Relaxed structures: Co4SiGe

Films of Co4SiGe with (010) faces were cut to different thicknesses. Each has the bulk's composition, and bare surfaces. Indices refer to the conventional cell of the ordered crystal (P21/m). The in-plane lattice was held at the bulk's, and all atoms relaxed.

Co4SiGe (P21/m), spin-polarized, relaxed in PBEsol (VASP):
{"group": "P2_1/m", "cell": {"a": 4.88, "b": 3.713, "c": 7.063, "beta": 90.24}, "sites": [["Co", "2e", 0.0373, 0.75, 0.2143], ["Co", "2e", 0.1746, 0.75, 0.5707], ["Co", "2e", 0.3278, 0.25, 0.061], ["Co", "2e", 0.4577, 0.25, 0.7262], ["Ge", "2e", 0.2991, 0.25, 0.3932], ["Si", "2e", 0.2005, 0.75, 0.8968]]}

The (010) surface of Co4SiGe (P21/m), 3.7 Å film, spin-polarized, relaxed in PBEsol (VASP):
12
Lattice="7.0627 -0.0001 0 -0.0203 4.8802 0 0 0 14.8565" pbc="T T F"
Co 4.286 1.251 6.304
Co 6.43 3.623 6.293
Ge 3.846 3.682 6.382
Si 6.69 1.191 6.483
Co 1.696 0.01 6.703
Co 1.68 2.432 6.696
Co 5.363 2.448 8.161
Co 5.346 4.87 8.154
Si 0.353 3.689 8.374
Ge 3.196 1.198 8.475
Co 0.613 1.257 8.564
Co 2.757 3.629 8.552

The (010) surface of Co4SiGe (P21/m), 5.6 Å film, spin-polarized, relaxed in PBEsol (VASP):
18
Lattice="7.0627 -0.0001 0 -0.0203 4.8802 0 0 0 16.713" pbc="T T F"
Ge 4.029 3.836 6.265
Si 6.559 0.851 6.441
Co 4.26 1.415 6.454
Co 1.78 2.42 6.463
Co 6.472 3.238 6.523
Co 1.67 4.861 6.592
Ge 2.965 0.94 8.356
Co 0.512 1.637 8.356
Co 5.196 2.427 8.356
Co 2.843 3.328 8.356
Si 0.498 3.982 8.356
Co 5.341 4.845 8.356
Co 1.67 4.861 10.121
Co 6.472 3.238 10.19
Si 6.559 0.851 10.272
Co 4.26 1.415 10.259
Co 1.78 2.42 10.25
Ge 4.029 3.836 10.448

The (010) surface of Co4SiGe (P21/m), 7.4 Å film, spin-polarized, relaxed in PBEsol (VASP):
24
Lattice="7.0627 -0.0001 0 -0.0203 4.8802 0 0 0 18.5695" pbc="T T F"
Ge 3.967 3.255 6.238
Co 1.613 0.083 6.546
Co 4.238 0.747 6.506
Si 6.534 0.959 6.47
Co 1.699 2.519 6.517
Co 6.414 3.376 6.537
Ge 2.828 1.439 8.304
Co 5.101 2.306 8.346
Si 0.693 3.902 8.33
Co 3.064 3.992 8.311
Co 0.42 1.612 8.398
Co 5.503 4.756 8.407
Co 1.539 0.124 10.162
Si 6.35 0.978 10.239
Co 1.942 2.574 10.223
Co 6.622 3.269 10.172
Co 3.979 0.888 10.259
Ge 4.214 3.441 10.266
Co 0.628 1.504 12.033
Co 5.429 4.797 12.024
Co 5.343 2.361 12.053
Si 0.508 3.921 12.099
Co 2.804 4.133 12.064
Ge 3.075 1.625 12.332
